Relaxed structures: In2PAs

The amount of Cd in In2PAs was varied, by putting it in place of one In atom in cells of 32, 16 and 8 atoms. In each cell the atoms and the lattice relaxed.

Cd substituting for In in In2PAs (P-4m2), 6.25% Cd, relaxed in PBEsol (VASP):
{"group": "Fmm2", "cell": {"a": 16.882, "b": 16.906, "c": 11.971}, "sites": [["As", "8d", 0.1226, 0, 0.374], ["As", "8d", 0.1248, 0, 0.8761], ["As", "16e", 0.125, 0.2492, 0.3749], ["Cd", "4a", 0, 0, 0.2406], ["In", "4a", 0, 0, 0.7458], ["In", "8b", 0.25, 0.25, 0.2456], ["In", "8c", 0, 0.2498, 0.2444], ["In", "8d", 0.2488, 0, 0.2484], ["In", "16e", 0.124, 0.1259, 0.0048], ["In", "16e", 0.1257, 0.1234, 0.504], ["P", "8c", 0, 0.1246, 0.6247], ["P", "8c", 0, 0.1257, 0.125], ["P", "16e", 0.2495, 0.1247, 0.1257]]}

Cd substituting for In in In2PAs (P-4m2), 12.5% Cd, relaxed in PBEsol (VASP):
16
Lattice="4.2259 4.2106 5.9844 -4.2259 4.2106 -5.9844 -4.2259 -4.2106 5.9844" pbc="T T T"
Cd -2.113 4.211 -1.624
As -2.113 2.155 -0.02
As -2.113 6.266 -0.02
In -4.197 2.09 1.551
In -0.029 2.09 1.551
In -0.029 6.331 1.551
P -4.218 0 2.997
P -0.008 0 2.997
P 0.007 4.211 3.002
In -2.113 0 4.418
In -2.113 4.211 4.448
In 2.113 4.211 4.482
As -2.113 -2.097 6.003
As -2.113 2.097 6.003
In 0.029 2.121 7.535
P -0.007 0 8.986

Cd substituting for In in In2PAs (P-4m2), 25% Cd, relaxed in PBEsol (VASP):
8
Lattice="-4.2278 4.1434 0 -4.2278 -4.1434 0 4.2278 0 6.0542" pbc="T T T"
As -2.114 -2.053 0.015
As -2.114 2.053 0.015
In -4.228 -2.072 1.571
In -4.228 2.072 1.571
P -4.222 0 3.046
P -0.006 0 3.046
Cd 2.114 0 4.43
In -2.114 0 4.47
